Relaxed structures: FeSeS

Biaxial strain was applied to FeSeS in the (100) plane. Positive strain is tensile. Indices refer to the conventional cell of the ordered crystal (Pmn21). The atoms and the rest of the lattice relaxed, so that the only stress is the imposed one.

FeSeS (Pmn21), relaxed in PBEsol (GPAW):
{"group": "Pmn2_1", "cell": {"a": 3.454, "b": 4.565, "c": 5.529}, "sites": [["Fe", "2a", 0, 0.7668, 0.0022], ["S", "2a", 0, 0.964, 0.3691], ["Se", "2a", 0, 0.5371, 0.6287]]}

FeSeS (Pmn21), -2.4% biaxial strain in the (100) plane, relaxed in PBEsol (GPAW):
{"group": "Pmn2_1", "cell": {"a": 3.503, "b": 4.455, "c": 5.396}, "sites": [["Fe", "2a", 0, 0.7669, 0.0023], ["S", "2a", 0, 0.9659, 0.3696], ["Se", "2a", 0, 0.5345, 0.6281]]}

FeSeS (Pmn21), -1.2% biaxial strain in the (100) plane, relaxed in PBEsol (GPAW):
{"group": "Pmn2_1", "cell": {"a": 3.478, "b": 4.51, "c": 5.463}, "sites": [["Fe", "2a", 0, 0.7668, 0.0023], ["S", "2a", 0, 0.9648, 0.3693], ["Se", "2a", 0, 0.5359, 0.6284]]}

FeSeS (Pmn21), +1.2% biaxial strain in the (100) plane, relaxed in PBEsol (GPAW):
{"group": "Pmn2_1", "cell": {"a": 3.431, "b": 4.619, "c": 5.595}, "sites": [["Fe", "2a", 0, 0.7669, 0.0021], ["S", "2a", 0, 0.9635, 0.3689], ["Se", "2a", 0, 0.5381, 0.6289]]}

FeSeS (Pmn21), +2.4% biaxial strain in the (100) plane, relaxed in PBEsol (GPAW):
{"group": "Pmn2_1", "cell": {"a": 3.409, "b": 4.674, "c": 5.662}, "sites": [["Fe", "2a", 0, 0.767, 0.002], ["S", "2a", 0, 0.9632, 0.3689], ["Se", "2a", 0, 0.5389, 0.6291]]}

FeSeS (Pmn21), +2.4% biaxial strain in the (100) plane, other dimensions held, relaxed in PBEsol (GPAW):
{"group": "Pmn2_1", "cell": {"a": 3.454, "b": 4.674, "c": 5.662}, "sites": [["Fe", "2a", 0, 0.7667, 0.0021], ["S", "2a", 0, 0.9644, 0.3689], ["Se", "2a", 0, 0.5372, 0.629]]}
